Crystal record: CdCr2SiO6 (P-3m1)

This crystal was modelled from CdMn2SiO6 (P-3m1; itself made from InMnO3 by substitution) by replacing Mn by Cr.

Method
PBEsol: plane-wave DFT (VASP), gave the structure
MACE-MPA-0: machine-learned potential, relaxed for itself

Computing times, on virtual CPUs of a shared server
Method | k-points | One run
PBEsol (VASP) | 11×11×3 | 3.7 min on 2 CPUs
MACE-MPA-0 | n/a | under 1 s on 1 CPU
One run is the wall time to compute the 10-atom cell from scratch, at fixed geometry with those k-points, plus any analysis of its bands, orbitals and charges, which differs between methods.

An atom moved by 1.0 Å as the cell relaxed, so its bonds may not be those that it was built with. The cell's proportions changed by 67% as it relaxed. A machine-learned potential finds that this structure, once disturbed, distorts and gains at least 321 meV per atom. The density of states is a broadened average over interpolated bands, and can be 20% or more from the value at the Fermi level itself. PBEsol often misses the gap of magnetic compounds like this one. The spins were started parallel, and another order may lie lower.

Structure
The crystal is trigonal (P-3m1). Its primitive cell in extended XYZ format, in Å:
10
Lattice="2.9504 0 0 -1.4752 2.5551 0 0 0 15.1602" pbc="T T T"
O 1.475 0.852 6.746
O 0 1.703 8.414
O 0 1.703 13.69
O 1.475 0.852 1.47
O 0 0 3.942
O 0 0 11.218
Si 0 0 7.58
Cr 1.475 0.852 3.235
Cr 0 1.703 11.925
Cd 0 0 0

Properties
Property | PBEsol | MACE-MPA-0
Formation energy (eV/atom) | −1.633 | n/a
Spin moment per atom (μB) | 0.41 | n/a
Volume per atom (Å³) | 11.43 | 14.19
Density of states at E_F (states/eV per atom) | 0.43 | n/a

It has no band gap in PBEsol, and the states at the Fermi level are mainly Cr d.

Stability
At 0 K, MACE-MPA-0 finds it unstable, with imaginary vibration at the zone centre (down to 33i cm⁻¹).